AlYZn4 (P6/mmm)

AlYZn4 was derived from MgYZn4 (P6/mmm) by replacing Mg by Al.

The geometry is from r2SCAN (our DFT code, 500 eV cutoff) under symmetry constraints. Values from the hybrid HSE06 (our DFT code) follow a separate relaxation.

Computing times, on virtual CPUs of a shared AMD EPYC server
Method | k-points | One run
r2SCAN (our DFT code) | 10×10×6 | 30 s on 1 CPU
MS2 (GPAW) | 10×10×6 | not given
HISS (our DFT code) | 8×8×5 | 34 s on 4 CPUs
HSE06 (our DFT code) | 8×8×5 | 30 s on 4 CPUs
One run is the wall time to compute the 6-atom cell from scratch, at fixed geometry with those k-points, plus any analysis of its bands, orbitals and charges, which differs between methods.

The plasma energy is the unscreened one, from the bands' slopes on the Fermi surface, which was sampled on a fine grid of its own, and not on the k-mesh. It is not the plasmon's energy, which is shifted by transitions between bands. Among metals that have been measured, Drude fits to optical data mostly come within 10% of such values for simple and noble metals. They are up to about 40% lower for transition metals and their compounds, and lower still for strongly correlated ones. The mean over directions is a root mean square. The resistivity is only the part that phonons cause in a perfect, ordered crystal, by the Boltzmann equation with harmonic phonons and no thermal expansion. In tests, half of 74 compounds measured 1.1 to 2 times r2SCAN's value, or 1.2 to 2.1 times PBEsol's, in part from their defects. A quarter measured more, carbides often several times as much, and a few about a third less than was computed. The mean over directions is the inverse of the mean conductivity, and is near a polycrystal's value. HSE06 tends to make a metal's bands too wide and its moments too large, so a GGA is often nearer to measurement.

The crystal is hexagonal (P6/mmm). Its primitive cell in extended XYZ format, in Å:
6
Lattice="4.2304 0 0 -2.1152 3.6636 0 0 0 6.6904" pbc="T T T"
Al 0 0 3.345
Zn 0 2.442 1.92
Zn 2.115 1.221 4.77
Zn 2.115 1.221 1.92
Zn 0 2.442 4.77
Y 0 0 0

Method | Formation energy (eV/atom) | Volume per atom (Å³) | Resistivity from phonons at 300 K (mean over directions), in μΩ cm | Drude plasma energy (mean over directions), in eV
r2SCAN | −0.312 | 17.28 | 14.6 | 5.22
HSE06 | −0.279 | 17.88 | n/a | n/a

It has no band gap in r2SCAN, and the states at the Fermi level are mainly Y d and Zn p. It has none in HISS or HSE06 either.

At 0 K, r2SCAN finds no imaginary vibration in a supercell of 192 atoms.